Relaxed structures: In5AlN3As3

In In5AlN3As3, every In atom was replaced by Ga or Sb. Each began in the structure of In5AlN3As3, and the atoms and the lattice relaxed within its symmetry.

In5AlN3As3 (P3m1), unstable to distortion according to a learned potential, relaxed in r2SCAN (VASP):
{"group": "P3m1", "cell": {"a": 3.812, "c": 19.584}, "sites": [["Al", "1a", 0, 0, 0.8227], ["As", "1a", 0, 0, 0.2865], ["As", "1a", 0, 0, 0.6263], ["As", "1a", 0, 0, 0.9474], ["In", "1a", 0, 0, 0.1511], ["In", "1a", 0, 0, 0.4908], ["In", "1c", "2/3", "1/3", 0.0107], ["In", "1c", "2/3", "1/3", 0.3504], ["In", "1c", "2/3", "1/3", 0.6901], ["N", "1c", "2/3", "1/3", 0.1212], ["N", "1c", "2/3", "1/3", 0.4611], ["N", "1c", "2/3", "1/3", 0.8016]]}

In5AlN3As3 (P3m1), unstable to distortion according to a learned potential, relaxed in PBEsol (VASP):
{"group": "P3m1", "cell": {"a": 3.772, "c": 19.734}, "sites": [["Al", "1a", 0, 0, 0.8212], ["As", "1a", 0, 0, 0.2857], ["As", "1a", 0, 0, 0.6257], ["As", "1a", 0, 0, 0.9464], ["In", "1a", 0, 0, 0.1506], ["In", "1a", 0, 0, 0.4901], ["In", "1c", "2/3", "1/3", 0.0121], ["In", "1c", "2/3", "1/3", 0.352], ["In", "1c", "2/3", "1/3", 0.6916], ["N", "1c", "2/3", "1/3", 0.1213], ["N", "1c", "2/3", "1/3", 0.4615], ["N", "1c", "2/3", "1/3", 0.8019]]}

Ga5AlN3As3 (P3m1), relaxed in r2SCAN (VASP):
{"group": "P3m1", "cell": {"a": 3.569, "c": 17.982}, "sites": [["Al", "1a", 0, 0, 0.8184], ["As", "1a", 0, 0, 0.2903], ["As", "1a", 0, 0, 0.6249], ["As", "1a", 0, 0, 0.9549], ["Ga", "1a", 0, 0, 0.1538], ["Ga", "1a", 0, 0, 0.488], ["Ga", "1c", "2/3", "1/3", 0.016], ["Ga", "1c", "2/3", "1/3", 0.3507], ["Ga", "1c", "2/3", "1/3", 0.6845], ["N", "1c", "2/3", "1/3", 0.1248], ["N", "1c", "2/3", "1/3", 0.4596], ["N", "1c", "2/3", "1/3", 0.7942]]}

Ga5AlN3As3 (P3m1), relaxed in PBEsol (VASP):
{"group": "P3m1", "cell": {"a": 3.551, "c": 18.059}, "sites": [["Al", "1a", 0, 0, 0.8173], ["As", "1a", 0, 0, 0.2896], ["As", "1a", 0, 0, 0.6244], ["As", "1a", 0, 0, 0.9543], ["Ga", "1a", 0, 0, 0.1528], ["Ga", "1a", 0, 0, 0.4873], ["Ga", "1c", "2/3", "1/3", 0.0171], ["Ga", "1c", "2/3", "1/3", 0.352], ["Ga", "1c", "2/3", "1/3", 0.6855], ["N", "1c", "2/3", "1/3", 0.125], ["N", "1c", "2/3", "1/3", 0.4601], ["N", "1c", "2/3", "1/3", 0.7944]]}

Sb5AlN3As3 (P3m1), unstable to distortion according to a learned potential, relaxed in PBEsol (VASP):
{"group": "P3m1", "cell": {"a": 3.211, "c": 26.452}, "sites": [["Al", "1a", 0, 0, 0.8256], ["As", "1a", 0, 0, 0.2773], ["As", "1a", 0, 0, 0.6258], ["As", "1a", 0, 0, 0.9272], ["N", "1c", "2/3", "1/3", 0.1042], ["N", "1c", "2/3", "1/3", 0.4546], ["N", "1c", "2/3", "1/3", 0.8131], ["Sb", "1a", 0, 0, 0.1475], ["Sb", "1a", 0, 0, 0.4981], ["Sb", "1c", "2/3", "1/3", 0.0129], ["Sb", "1c", "2/3", "1/3", 0.3625], ["Sb", "1c", "2/3", "1/3", 0.7113]]}

Ga5AlN3As3 (P3m1), held on the lattice of In5AlN3As3, relaxed in r2SCAN (VASP):
{"group": "P3m1", "cell": {"a": 3.812, "c": 19.584}, "sites": [["Al", "1a", 0, 0, 0.8201], ["As", "1a", 0, 0, 0.2935], ["As", "1a", 0, 0, 0.6313], ["As", "1a", 0, 0, 0.9586], ["Ga", "1a", 0, 0, 0.1504], ["Ga", "1a", 0, 0, 0.4851], ["Ga", "1c", "2/3", "1/3", 0.0154], ["Ga", "1c", "2/3", "1/3", 0.3503], ["Ga", "1c", "2/3", "1/3", 0.6876], ["N", "1c", "2/3", "1/3", 0.1196], ["N", "1c", "2/3", "1/3", 0.4552], ["N", "1c", "2/3", "1/3", 0.7929]]}

Ga5AlN3As3 (P3m1), held on the lattice of In5AlN3As3, relaxed in PBEsol (VASP):
{"group": "P3m1", "cell": {"a": 3.772, "c": 19.734}, "sites": [["Al", "1a", 0, 0, 0.8205], ["As", "1a", 0, 0, 0.2907], ["As", "1a", 0, 0, 0.6347], ["As", "1a", 0, 0, 0.9588], ["Ga", "1a", 0, 0, 0.1483], ["Ga", "1a", 0, 0, 0.4788], ["Ga", "1c", "2/3", "1/3", 0.0174], ["Ga", "1c", "2/3", "1/3", 0.3493], ["Ga", "1c", "2/3", "1/3", 0.6927], ["N", "1c", "2/3", "1/3", 0.1197], ["N", "1c", "2/3", "1/3", 0.4527], ["N", "1c", "2/3", "1/3", 0.7966]]}
